Relaxed structures: GaAlO2

Superlattices of GaAlO2 and GaInO2 were built with (0001) interfaces. Each has n planes of Al and then n of In, and n was varied. Indices refer to the conventional cell of the ordered crystal (R-3m). Each stands free: its atoms and lattice relaxed, so the two kinds of layer share one in-plane lattice. The two pure crystals are given unstrained, in the same structure.

GaAlO2 (R-3m), relaxed in r2SCAN (VASP):
{"group": "R-3m", "cell": {"a": 2.8, "c": 18.203}, "sites": [["Al", "3b", 0, 0, 0.5], ["Ga", "3a", 0, 0, 0], ["O", "6c", 0, 0, 0.1129]]}

GaAlO2 (R-3m), relaxed in PBEsol (Quantum ESPRESSO):
{"group": "R-3m", "cell": {"a": 2.804, "c": 18.196}, "sites": [["Al", "3b", 0, 0, 0.5], ["Ga", "3a", 0, 0, 0], ["O", "6c", 0, 0, 0.1127]]}

Ga2AlInO4 (R-3m), 1 + 1 superlattice, relaxed in PBEsol (Quantum ESPRESSO):
{"group": "R-3m", "cell": {"a": 2.993, "c": 37.581}, "sites": [["Al", "3a", 0, 0, 0], ["Ga", "6c", 0, 0, 0.2537], ["In", "3b", 0, 0, 0.5], ["O", "6c", 0, 0, 0.1995], ["O", "6c", 0, 0, 0.3086]]}

Ga2AlInO4 (R-3m), 2 + 2 superlattice, relaxed in r2SCAN (VASP):
{"group": "R-3m", "cell": {"a": 2.991, "c": 75.159}, "sites": [["Al", "6c", 0, 0, 0.3731], ["Ga", "3a", 0, 0, 0], ["Ga", "3b", 0, 0, 0.5], ["Ga", "6c", 0, 0, 0.2538], ["In", "6c", 0, 0, 0.1231], ["O", "6c", 0, 0, 0.0274], ["O", "6c", 0, 0, 0.2266], ["O", "6c", 0, 0, 0.2812], ["O", "6c", 0, 0, 0.4728]]}

Ga2AlInO4 (R-3m), 2 + 2 superlattice, relaxed in PBEsol (Quantum ESPRESSO):
{"group": "R-3m", "cell": {"a": 2.994, "c": 75.179}, "sites": [["Al", "6c", 0, 0, 0.3731], ["Ga", "3a", 0, 0, 0], ["Ga", "3b", 0, 0, 0.5], ["Ga", "6c", 0, 0, 0.2538], ["In", "6c", 0, 0, 0.1231], ["O", "6c", 0, 0, 0.0274], ["O", "6c", 0, 0, 0.2267], ["O", "6c", 0, 0, 0.2812], ["O", "6c", 0, 0, 0.4728]]}

GaInO2 (R-3m), unstable to distortion according to a learned potential, relaxed in r2SCAN (VASP):
{"group": "R-3m", "cell": {"a": 3.221, "c": 18.971}, "sites": [["Ga", "3a", 0, 0, 0], ["In", "3b", 0, 0, 0.5], ["O", "6c", 0, 0, 0.1078]]}

GaInO2 (R-3m), unstable to distortion according to a learned potential, relaxed in PBEsol (Quantum ESPRESSO):
{"group": "R-3m", "cell": {"a": 3.222, "c": 18.976}, "sites": [["Ga", "3a", 0, 0, 0], ["In", "3b", 0, 0, 0.5], ["O", "6c", 0, 0, 0.1078]]}
